Relaxed structures: CaAuAl

One point defect at a time was put into CaAuAl: Ca vacancy; Au-on-Ca antisite; Ca-on-Au antisite. The perfect cell has 24 atoms. Its lattice was held, and the atoms relaxed.

A neutral Ca vacancy in CaAuAl (Pnma), 24-atom cell, relaxed in r2SCAN:
23
Lattice="-7.2943 4.5022 0 7.2943 4.5022 0 0 -4.5022 -7.7639" pbc="T T T"
Al 4.632 1.126 -7.407
Al -2.571 1.126 -7.267
Au -5.171 1.126 -6.856
Au 2.124 1.126 -6.754
Ca -0.133 -1.152 -6.396
Ca -0.133 3.403 -6.396
Ca -3.788 3.265 -5.154
Ca 3.506 3.489 -5.154
Au 5.682 1.126 -4.851
Au -1.465 1.126 -4.818
Al 1.096 1.126 -4.377
Al 1.03 5.628 -4.363
Al -1.072 -1.159 -3.401
Al -1.072 3.41 -3.401
Au -5.792 3.386 -2.928
Au 1.502 3.368 -2.928
Ca 3.754 1.126 -2.474
Ca 0.083 1.126 -1.424
Ca 0.21 5.628 -1.353
Au -2.085 3.383 -0.973
Au 5.209 3.37 -0.973
Al -4.653 3.295 -0.521
Al 2.641 3.458 -0.521

A neutral Ca vacancy in CaAuAl (Pnma), 24-atom cell, relaxed in PBEsol:
23
Lattice="-7.2468 4.4828 0 7.2468 4.4828 0 0 -4.4828 -7.6977" pbc="T T T"
Al 4.627 1.121 -7.323
Al -2.525 1.121 -7.191
Au -5.126 1.121 -6.821
Au 2.108 1.121 -6.717
Ca -0.119 -1.146 -6.329
Ca -0.119 3.388 -6.329
Ca -3.754 3.261 -5.131
Ca 3.493 3.463 -5.131
Au -1.458 1.121 -4.752
Au 5.657 1.121 -4.793
Al 1.107 1.121 -4.343
Al 1.06 5.604 -4.336
Al -1.096 -1.146 -3.358
Al -1.096 3.388 -3.358
Au -5.763 3.369 -2.926
Au 1.484 3.355 -2.926
Ca 3.721 1.121 -2.444
Ca 0.079 1.121 -1.411
Ca 0.188 5.604 -1.356
Au -2.078 3.37 -0.937
Au 5.169 3.354 -0.937
Al -4.648 3.276 -0.534
Al 2.599 3.448 -0.534

A neutral Au-on-Ca antisite in CaAuAl (Pnma), 24-atom cell, relaxed in r2SCAN:
24
Lattice="-7.2943 4.5022 0 7.2943 4.5022 0 0 -4.5022 -7.7639" pbc="T T T"
Al 4.656 1.126 -7.4
Al -2.501 1.126 -7.277
Au -5.111 1.126 -6.905
Au 2.098 1.126 -6.764
Ca -0.104 -1.165 -6.383
Ca -0.104 3.416 -6.383
Ca -3.723 3.286 -5.208
Ca 3.571 3.468 -5.208
Au -1.457 1.126 -4.811
Au 5.772 1.126 -4.769
Al 1.119 1.126 -4.379
Al 1.197 5.628 -4.385
Al -1.069 -1.116 -3.397
Al -1.069 3.367 -3.397
Au -5.766 3.4 -2.997
Au 1.528 3.354 -2.997
Ca 3.757 1.126 -2.463
Au 3.199 5.628 -2.187
Ca 0.101 1.126 -1.429
Ca 0.14 5.628 -1.406
Au -2.089 3.365 -0.969
Au 5.205 3.388 -0.969
Al -4.676 3.269 -0.544
Al 2.619 3.485 -0.544

A neutral Au-on-Ca antisite in CaAuAl (Pnma), 24-atom cell, relaxed in PBEsol:
24
Lattice="-7.2468 4.4828 0 7.2468 4.4828 0 0 -4.4828 -7.6977" pbc="T T T"
Al 4.65 1.121 -7.294
Al -2.458 1.121 -7.197
Au -5.07 1.121 -6.88
Au 2.085 1.121 -6.729
Ca -0.097 -1.152 -6.314
Ca -0.097 3.394 -6.314
Ca -3.7 3.275 -5.175
Ca 3.547 3.449 -5.175
Au -1.475 1.121 -4.718
Au 5.738 1.121 -4.722
Al 1.219 5.604 -4.364
Al 1.113 1.121 -4.347
Al -1.095 -1.112 -3.349
Al -1.095 3.354 -3.349
Au -5.734 3.372 -2.981
Au 1.512 3.352 -2.981
Ca 3.721 1.121 -2.434
Au 3.289 5.604 -2.241
Ca 0.082 1.121 -1.421
Ca 0.143 5.604 -1.407
Au -2.092 3.349 -0.934
Au 5.155 3.376 -0.934
Al -4.672 3.245 -0.557
Al 2.575 3.479 -0.557

A neutral Ca-on-Au antisite in CaAuAl (Pnma), 24-atom cell, relaxed in r2SCAN:
24
Lattice="-7.2943 4.5022 0 7.2943 4.5022 0 0 -4.5022 -7.7639" pbc="T T T"
Al -2.635 1.126 -7.456
Al 4.823 1.126 -7.281
Au 2.173 1.126 -6.938
Au -5.166 1.126 -6.832
Ca -0.026 -1.214 -6.363
Ca -0.026 3.465 -6.363
Ca 3.489 3.321 -5.355
Ca -3.805 3.432 -5.355
Au 5.731 1.126 -4.864
Ca -1.532 1.126 -4.642
Al 1.402 1.126 -4.452
Al 1.133 5.628 -4.344
Al 6.197 3.062 -3.228
Al -1.097 3.691 -3.228
Au -5.821 3.398 -3.033
Au 1.473 3.356 -3.033
Ca 3.742 1.126 -2.558
Ca -3.797 1.126 -2.245
Ca 0.125 1.126 -1.454
Ca 0.149 5.628 -1.241
Au -2.127 3.363 -0.883
Au 5.167 3.39 -0.883
Al 2.508 3.281 -0.567
Al -4.786 3.472 -0.567

A neutral Ca-on-Au antisite in CaAuAl (Pnma), 24-atom cell, relaxed in PBEsol:
24
Lattice="-7.2468 4.4828 0 7.2468 4.4828 0 0 -4.4828 -7.6977" pbc="T T T"
Al -2.6 1.121 -7.375
Al 4.793 1.121 -7.215
Au 2.161 1.121 -6.892
Au -5.134 1.121 -6.789
Ca -0.024 -1.204 -6.305
Ca -0.024 3.445 -6.305
Ca 3.477 3.318 -5.312
Ca -3.769 3.406 -5.312
Au 5.689 1.121 -4.812
Ca -1.498 1.121 -4.592
Al 1.412 1.121 -4.421
Al 1.128 5.604 -4.322
Al 6.141 3.055 -3.19
Al -1.106 3.669 -3.19
Au 1.46 3.34 -3.021
Au -5.787 3.384 -3.021
Ca 3.714 1.121 -2.522
Ca -3.766 1.121 -2.243
Ca 0.119 1.121 -1.44
Ca 0.145 5.604 -1.24
Au -2.118 3.347 -0.856
Au 5.129 3.377 -0.856
Al 2.476 3.278 -0.57
Al -4.77 3.446 -0.57
